Relaxed structures: Ir2PdZn4

In Ir2PdZn4, every Ir atom was replaced by Cu or Pt. Each began in the structure of Ir2PdZn4, and the atoms and the lattice relaxed within its symmetry.

Cu2PdZn4 (I4/mmm), relaxed in PBEsol (our DFT code):
{"group": "I4/mmm", "cell": {"a": 5.368, "c": 6.914}, "sites": [["Cu", "4c", 0, 0.5, 0], ["Pd", "2a", 0, 0, 0], ["Zn", "8f", 0.25, 0.25, 0.25]]}

Cu2PdZn4 (I4/mmm), relaxed in optB86b-vdW (VASP):
{"group": "I4/mmm", "cell": {"a": 5.422, "c": 6.994}, "sites": [["Cu", "4c", 0, 0.5, 0], ["Pd", "2a", 0, 0, 0], ["Zn", "8f", 0.25, 0.25, 0.25]]}

Cu2PdZn4 (I4/mmm), relaxed in BEEF-vdW (VASP):
{"group": "I4/mmm", "cell": {"a": 5.53, "c": 7.115}, "sites": [["Cu", "4c", 0, 0.5, 0], ["Pd", "2a", 0, 0, 0], ["Zn", "8f", 0.25, 0.25, 0.25]]}

Cu2PdZn4 (I4/mmm), relaxed in r2SCAN+SOC (our DFT code):
{"group": "I4/mmm", "cell": {"a": 5.398, "c": 6.935}, "sites": [["Cu", "4c", 0, 0.5, 0], ["Pd", "2a", 0, 0, 0], ["Zn", "8f", 0.25, 0.25, 0.25]]}

Cu2PdZn4 (I4/mmm), relaxed in HSE06 (our DFT code):
{"group": "I4/mmm", "cell": {"a": 5.487, "c": 6.966}, "sites": [["Cu", "4c", 0, 0.5, 0], ["Pd", "2a", 0, 0, 0], ["Zn", "8f", 0.25, 0.25, 0.25]]}

Cu2PdZn4 (I4/mmm), relaxed in LDA (SIESTA):
{"group": "I4/mmm", "cell": {"a": 5.299, "c": 6.762}, "sites": [["Cu", "4c", 0, 0.5, 0], ["Pd", "2a", 0, 0, 0], ["Zn", "8f", 0.25, 0.25, 0.25]]}

Pt2PdZn4 (I4/mmm), relaxed in optB86b-vdW (VASP):
{"group": "I4/mmm", "cell": {"a": 6.192, "c": 5.718}, "sites": [["Pd", "2a", 0, 0, 0], ["Pt", "4c", 0, 0.5, 0], ["Zn", "8f", 0.25, 0.25, 0.25]]}

Pt2PdZn4 (I4/mmm), relaxed in BEEF-vdW (VASP):
{"group": "I4/mmm", "cell": {"a": 6.295, "c": 5.795}, "sites": [["Pd", "2a", 0, 0, 0], ["Pt", "4c", 0, 0.5, 0], ["Zn", "8f", 0.25, 0.25, 0.25]]}

Pt2PdZn4 (I4/mmm), relaxed in LDA (SIESTA):
{"group": "I4/mmm", "cell": {"a": 6.055, "c": 5.628}, "sites": [["Pd", "2a", 0, 0, 0], ["Pt", "4c", 0, 0.5, 0], ["Zn", "8f", 0.25, 0.25, 0.25]]}

Cu2PdZn4 (I4/mmm), held on the lattice of Ir2PdZn4, relaxed in r2SCAN (our DFT code):
{"group": "I4/mmm", "cell": {"a": 5.956, "c": 5.923}, "sites": [["Cu", "4c", 0, 0.5, 0], ["Pd", "2a", 0, 0, 0], ["Zn", "8f", 0.25, 0.25, 0.25]]}

Cu2PdZn4 (I4/mmm), held on the lattice of Ir2PdZn4, relaxed in PBEsol (our DFT code):
{"group": "I4/mmm", "cell": {"a": 5.936, "c": 5.893}, "sites": [["Cu", "4c", 0, 0.5, 0], ["Pd", "2a", 0, 0, 0], ["Zn", "8f", 0.25, 0.25, 0.25]]}

Cu2PdZn4 (I4/mmm), held on the lattice of Ir2PdZn4, relaxed in optB86b-vdW (VASP):
{"group": "I4/mmm", "cell": {"a": 5.988, "c": 5.948}, "sites": [["Cu", "4c", 0, 0.5, 0], ["Pd", "2a", 0, 0, 0], ["Zn", "8f", 0.25, 0.25, 0.25]]}

Cu2PdZn4 (I4/mmm), held on the lattice of Ir2PdZn4, relaxed in BEEF-vdW (VASP):
{"group": "I4/mmm", "cell": {"a": 6.078, "c": 6.009}, "sites": [["Cu", "4c", 0, 0.5, 0], ["Pd", "2a", 0, 0, 0], ["Zn", "8f", 0.25, 0.25, 0.25]]}

Cu2PdZn4 (I4/mmm), held on the lattice of Ir2PdZn4, relaxed in r2SCAN+SOC (our DFT code):
{"group": "I4/mmm", "cell": {"a": 5.976, "c": 5.886}, "sites": [["Cu", "4c", 0, 0.5, 0], ["Pd", "2a", 0, 0, 0], ["Zn", "8f", 0.25, 0.25, 0.25]]}

Cu2PdZn4 (I4/mmm), held on the lattice of Ir2PdZn4, relaxed in HSE06 (our DFT code):
{"group": "I4/mmm", "cell": {"a": 5.971, "c": 5.966}, "sites": [["Cu", "4c", 0, 0.5, 0], ["Pd", "2a", 0, 0, 0], ["Zn", "8f", 0.25, 0.25, 0.25]]}

Cu2PdZn4 (I4/mmm), held on the lattice of Ir2PdZn4, relaxed in LDA (SIESTA):
{"group": "I4/mmm", "cell": {"a": 5.885, "c": 5.835}, "sites": [["Cu", "4c", 0, 0.5, 0], ["Pd", "2a", 0, 0, 0], ["Zn", "8f", 0.25, 0.25, 0.25]]}
